Relaxed structures: Ta5WMo6

Films of Ta5WMo6 with (001) faces were cut to different thicknesses. Each has the bulk's composition, and bare surfaces. Indices refer to the conventional cell of the ordered crystal (Immm). On the cubic axes of the simpler crystal in which Ta and W aren't told apart, (001) is of the type {110}. The in-plane lattice was held at the bulk's, and all atoms relaxed.

The (001) surface of Ta5WMo6 (Immm), 6.8 Å film, relaxed in r2SCAN:
12
Lattice="4.5312 0 0 0 6.4098 0 0 0 17.5084" pbc="T T F"
Mo 2.266 1.584 6.542
Mo 2.266 4.826 6.542
Ta 0 0 6.551
Ta 0 3.205 6.554
W 2.266 0 8.754
Mo 0 1.585 8.754
Ta 2.266 3.205 8.754
Mo 0 4.825 8.754
Ta 0 0 10.957
Mo 2.266 1.584 10.967
Ta 0 3.205 10.955
Mo 2.266 4.826 10.967

The (001) surface of Ta5WMo6 (Immm), 6.8 Å film, relaxed in PBEsol:
12
Lattice="4.5036 0 0 0 6.3702 0 0 0 17.5084" pbc="T T F"
Ta 0 0 6.561
Mo 2.252 1.575 6.568
Ta 0 3.185 6.56
Mo 2.252 4.795 6.568
W 2.252 0 8.754
Mo 0 1.577 8.754
Ta 2.252 3.185 8.754
Mo 0 4.793 8.754
Ta 0 0 10.947
Mo 2.252 1.575 10.94
Ta 0 3.185 10.949
Mo 2.252 4.795 10.94

The (001) surface of Ta5WMo6 (Immm), 13.5 Å film, relaxed in r2SCAN:
24
Lattice="4.5312 0 0 0 6.4098 0 0 0 24.272" pbc="T T F"
Ta 0 0 6.539
Mo 2.266 1.586 6.521
Mo 2.266 4.824 6.521
Ta 0 3.205 6.555
W 2.266 0 8.723
Mo 0 1.583 8.724
Ta 2.266 3.205 8.733
Mo 0 4.827 8.724
Ta 0 0 11.009
Mo 2.266 1.594 10.984
Ta 0 3.205 11.014
Mo 2.266 4.816 10.984
Ta 2.266 0 13.258
Mo 0 1.611 13.288
Ta 2.266 3.205 13.263
Mo 0 4.799 13.288
Ta 0 0 15.539
Mo 2.266 1.622 15.548
W 0 3.205 15.549
Mo 2.266 4.788 15.548
Ta 2.266 0 17.717
Ta 2.266 3.205 17.733
Mo 0 1.619 17.751
Mo 0 4.791 17.751

The (001) surface of Ta5WMo6 (Immm), 13.5 Å film, relaxed in PBEsol:
24
Lattice="4.5036 0 0 0 6.3702 0 0 0 24.272" pbc="T T F"
Ta 0 0 6.571
Mo 2.252 1.577 6.568
Ta 0 3.185 6.581
Mo 2.252 4.793 6.568
W 2.252 0 8.746
Mo 0 1.575 8.747
Mo 0 4.795 8.747
Ta 2.252 3.185 8.755
Ta 0 0 11.015
Mo 2.252 1.585 10.994
Ta 0 3.185 11.022
Mo 2.252 4.785 10.994
Ta 2.252 0 13.25
Mo 0 1.6 13.278
Ta 2.252 3.185 13.257
Mo 0 4.77 13.278
Ta 0 0 15.517
Mo 2.252 1.61 15.525
W 0 3.185 15.526
Mo 2.252 4.76 15.525
Ta 2.252 0 17.691
Mo 0 1.608 17.704
Ta 2.252 3.185 17.701
Mo 0 4.762 17.704

The (001) surface of Ta5WMo6 (Immm), 20.3 Å film, relaxed in r2SCAN:
36
Lattice="4.5312 0 0 0 6.4098 0 0 0 31.0355" pbc="T T F"
Ta 0 0 6.521
Mo 2.266 1.586 6.5
Ta 0 3.205 6.536
Mo 2.266 4.824 6.5
W 2.266 0 8.703
Mo 0 1.583 8.705
Ta 2.266 3.205 8.713
Mo 0 4.827 8.705
Ta 0 0 10.983
Mo 2.266 1.593 10.959
Ta 0 3.205 10.988
Mo 2.266 4.817 10.959
Ta 2.266 0 13.246
Ta 2.266 3.205 13.247
Mo 0 1.612 13.266
Mo 0 4.798 13.266
Ta 0 0 15.518
Mo 2.266 1.622 15.518
W 0 3.205 15.518
Mo 2.266 4.788 15.518
Ta 2.266 0 17.79
Mo 0 1.612 17.769
Ta 2.266 3.205 17.789
Mo 0 4.798 17.769
Ta 0 3.205 20.047
Ta 0 0 20.052
Mo 2.266 1.593 20.077
Mo 2.266 4.817 20.077
W 2.266 0 22.332
Mo 0 1.583 22.33
Ta 2.266 3.205 22.323
Mo 0 4.827 22.33
Ta 0 0 24.515
Mo 2.266 1.586 24.536
Ta 0 3.205 24.5
Mo 2.266 4.824 24.536

The (001) surface of Ta5WMo6 (Immm), 20.3 Å film, relaxed in PBEsol:
36
Lattice="4.5036 0 0 0 6.3702 0 0 0 31.0355" pbc="T T F"
Ta 0 0 6.574
Mo 2.252 1.577 6.572
Ta 0 3.185 6.584
Mo 2.252 4.794 6.572
W 2.252 0 8.749
Mo 0 1.575 8.751
Ta 2.252 3.185 8.758
Mo 0 4.795 8.751
Ta 0 0 11.013
Mo 2.252 1.584 10.99
Ta 0 3.185 11.018
Mo 2.252 4.786 10.99
Ta 2.252 0 13.261
Mo 0 1.601 13.28
Ta 2.252 3.185 13.263
Mo 0 4.769 13.28
Ta 0 0 15.518
Mo 2.252 1.61 15.518
W 0 3.185 15.518
Mo 2.252 4.76 15.518
Ta 2.252 0 17.775
Mo 0 1.601 17.756
Ta 2.252 3.185 17.772
Mo 0 4.769 17.756
Ta 0 0 20.023
Mo 2.252 1.584 20.045
Ta 0 3.185 20.017
Mo 2.252 4.786 20.045
W 2.252 0 22.286
Mo 0 1.575 22.285
Ta 2.252 3.185 22.278
Mo 0 4.795 22.285
Ta 0 0 24.462
Mo 2.252 1.577 24.464
Ta 0 3.185 24.452
Mo 2.252 4.794 24.464
